Computed properties of La2Cu2Al3Ga3 (C2)

La2Cu2Al3Ga3 was built from LaCuGa3 (I4mm) by replacing 50% of the Ga by Al in an ordered pattern.

How was it computed?
The DFT code relaxed the cell in r2SCAN, with the DFT code's soft PAW datasets, plane waves to 500 eV, Gaussian smearing of 0.1 eV. A copy was also relaxed with the hybrid HSE06 and PBEsol.

Computing times, on virtual CPUs of a shared AMD EPYC server
Method | k-points | One run
r2SCAN | 6×6×6 | 2.4 min on 1 CPU
PBEsol | 6×6×6 | 88 s on 1 CPU
r2SCAN+D3(BJ)-ATM+SOC | 6×6×6 | 3.6 min on 8 CPUs
HSE06 | 6×6×6 | 4.6 min on 12 CPUs
One run is the wall time to compute the 10-atom cell from scratch, at fixed geometry with those k-points, plus any analysis of its bands, orbitals and charges, which differs between methods.

HSE06 tends to make a metal's bands too wide and its moments too large, so a GGA is often nearer to measurement. The density of states is a broadened average over interpolated bands, and can be 20% or more from the value at the Fermi level itself.

What does the calculation predict?
Formation energy (eV/atom): r2SCAN gives −0.600, HSE06 gives −0.613, PBEsol gives −0.563
Volume per atom (Å³): r2SCAN gives 19.21, HSE06 gives 19.37, PBEsol gives 18.77
Bulk modulus (GPa): r2SCAN gives 88, PBEsol gives 90
Density of states within 0.4 eV of E_F (states/eV per atom): r2SCAN gives 0.28, HSE06 gives 0.23, PBEsol gives 0.29
Shear modulus (GPa): r2SCAN gives 58, PBEsol gives 58
Debye temperature from elasticity (K): r2SCAN gives 383, PBEsol gives 380

It has no band gap in r2SCAN, and the states at the Fermi level are mainly La d, Ga p and Al p. It has none in HSE06 either.

What is known of its stability?
At 0 K, PBEsol finds no imaginary vibration at the zone centre. Its r2SCAN energy of mixing from LaCuGa3 and LaCuAl3 in the I4mm structure is −35 meV/atom.

Where are the atoms?
The crystal is monoclinic (C2). Its primitive cell in extended XYZ format, in Å:
10
Lattice="-2.1243 -2.1214 5.3269 2.1243 2.1214 5.3269 -4.2505 4.2446 0" pbc="T T T"
Cu -2.123 2.124 9.311
Cu -0.002 -0.002 3.984
Ga -0.005 0.003 6.423
Ga -2.12 2.119 1.096
Ga -2.126 4.244 2.749
Al 0 2.122 2.745
Al -4.25 2.123 2.742
Al -2.125 0 2.749
La -4.246 4.237 0.112
La -2.13 2.13 5.438